Relaxed structures: AuSn

Shear strain was applied to AuSn between [0001] and [11-20]. The strain is the decrease of the right angle between them, in hundredths of a radian. Only the atoms relaxed in the strained cells.

AuSn (P63/mmc), +1.5% shear strain between [0001] and [11-20], relaxed in PBEsol:
{"group": "C2/c", "cell": {"a": 4.336, "b": 7.511, "c": 5.541, "beta": 90.86}, "sites": [["Au", "4a", 0, 0, 0], ["Sn", "4e", 0, 0.3333, 0.75]]}

AuSn (P63/mmc), +3% shear strain between [0001] and [11-20], relaxed in PBEsol:
{"group": "C2/c", "cell": {"a": 4.337, "b": 7.511, "c": 5.541, "beta": 91.72}, "sites": [["Au", "4a", 0, 0, 0], ["Sn", "4e", 0, 0.3332, 0.75]]}

AuSn (P63/mmc), +4.5% shear strain between [0001] and [11-20], relaxed in PBEsol:
{"group": "C2/c", "cell": {"a": 4.337, "b": 7.511, "c": 5.542, "beta": 92.58}, "sites": [["Au", "4a", 0, 0, 0], ["Sn", "4e", 0, 0.3328, 0.75]]}
